LiHgNiF6 (P-31c)

The starting structure is that of LiCdFeF6 (P-31c), with Fe replaced by Ni, and Cd replaced by Hg.

Method
VASP relaxed the atoms and the lattice in PBE+U, with PBE PAW potentials (Li_sv, F, Ni_pv, Hg), a 520 eV cutoff, Gaussian smearing of 0.05 eV, U = 6.2 eV on Ni d and 5×5×2 k-points along the computed cell's own vectors. r2SCAN was run once at that geometry, with no U, from the same starting spins. The spins are collinear and spin–orbit coupling is left out, so no moment has an orbital part. An atom's moment is the part within a sphere round it, so the atoms' moments needn't add up to the cell's. In a test, such moments on V to Ni lay typically 0.2 to 0.4 μB from measured ordered moments. In a test, a search of spin orders like the one below ended with antiparallel spins for three in four known antiferromagnets, and with parallel ones for seven in eight ferromagnets.

Computing times, on virtual CPUs of a shared server
Method | k-points | Work | Runs | Total CPU time
PBE+U (VASP) | 5×5×2 | 1 cell of 18 atoms, relaxed | 11 | 2.9 h
r2SCAN (VASP) | 5×5×2 | 1 cell of 18 atoms, fixed geometry | 1 | 48 min
A total includes any relaxation, mostly from another method's geometry, and further runs for band edges, spin states, other properties or references, whose cells and meshes can differ.

The PBE+U formation energy is against the pure elements, each relaxed by the same method but with no U on Ni. It includes the fitted corrections of Wang et al. (2021) that the Materials Project uses: −0.462 eV for each F and −2.541 eV for each Ni. In a test on known compounds, such values lay typically 0.05 eV per atom from measured enthalpies, and over 0.18 in one case of ten. It doesn't show whether the crystal is stable against other compounds.

Structure
The crystal is trigonal (P-31c). Its 18-atom cell in JSON:
{"lattice_angstrom": [[5.2001, 0.0, 0.0], [-2.6001, 4.5035, 0.0], [0.0, 0.0, 9.8477]], "species": ["Li", "Li", "F", "F", "F", "F", "F", "F", "F", "F", "F", "F", "F", "F", "Ni", "Ni", "Hg", "Hg"], "fractional": [[0.3333, 0.6667, 0.75], [0.6667, 0.3333, 0.25], [0.6469, 0.0172, 0.642], [0.3531, 0.9828, 0.358], [0.9828, 0.6296, 0.642], [0.6469, 0.6296, 0.858], [0.0172, 0.3704, 0.358], [0.3531, 0.3704, 0.142], [0.3704, 0.3531, 0.642], [0.9828, 0.3531, 0.858], [0.6296, 0.6469, 0.358], [0.0172, 0.6469, 0.142], [0.3704, 0.0172, 0.858], [0.6296, 0.9828, 0.142], [0.6667, 0.3333, 0.75], [0.3333, 0.6667, 0.25], [0.0, 0.0, 0.5], [0.0, 0.0, 0.0]]}

Spin moments in μB, in the same order of atoms:
PBE+U: 0.00 0.00 0.10 −0.10 0.10 0.10 −0.10 −0.10 0.10 0.10 −0.10 −0.10 0.10 −0.10 2.31 −2.31 0.00 0.00
r2SCAN: 0.00 0.00 0.12 −0.12 0.12 0.12 −0.12 −0.12 0.12 0.12 −0.12 −0.12 0.12 −0.12 2.19 −2.19 0.00 0.00

Results
Net spin moment of the 18-atom cell: PBE+U gives 0.00 μB, r2SCAN gives 0.00 μB
Formation energy: PBE+U gives −2.152 eV/atom
Volume: PBE+U gives 12.81 Å³ per atom

In PBE+U the state given has antiparallel spins that cancel, and a gap at the computed k-points. Its spins started with sizes of 3 μB on Ni. The crystal was first relaxed from a start with parallel spins, and one other pattern of signs was then tried at that geometry. That lay 3 meV per atom of Ni below the first state, so it was relaxed in its turn and is the one given. The first had parallel spins, with a net moment of 6.00 μB for this cell. So small a difference leaves the true order open. The same was done from low starting moments on Ni, which ended 15 meV per atom higher, with up to 1.6 μB on Ni. The relaxation kept the symmetry of the atoms and their starting spins. Any distortions of under 0.02 Å were then averaged out.